Relaxed structures: Mo2SeTe3

One point defect at a time was put into Mo2SeTe3: Mo vacancy (site 1 of 3); Mo vacancy (site 3 of 3). The perfect cell has 36 atoms. Its lattice was held, and the atoms relaxed.

A neutral Mo vacancy (site 1 of 3) in Mo2SeTe3 (P-6m2), 36-atom cell, spin-polarized, relaxed in rev-vdW-DF2 (VASP):
{"group": "P-62m", "cell": {"a": 6.02, "c": 27.605}, "sites": [["Mo", "1b", 0, 0, 0.5], ["Mo", "2c", "1/3", "2/3", 0], ["Mo", "2d", "1/3", "2/3", 0.5], ["Mo", "6i", 0, 0.6657, 0.2425], ["Se", "2e", 0, 0, 0.1847], ["Se", "4h", "1/3", "2/3", 0.1842], ["Te", "2e", 0, 0, 0.3094], ["Te", "4h", "1/3", "2/3", 0.3096], ["Te", "6i", 0, 0.6667, 0.4334], ["Te", "6i", 0, 0.6841, 0.0659]]}
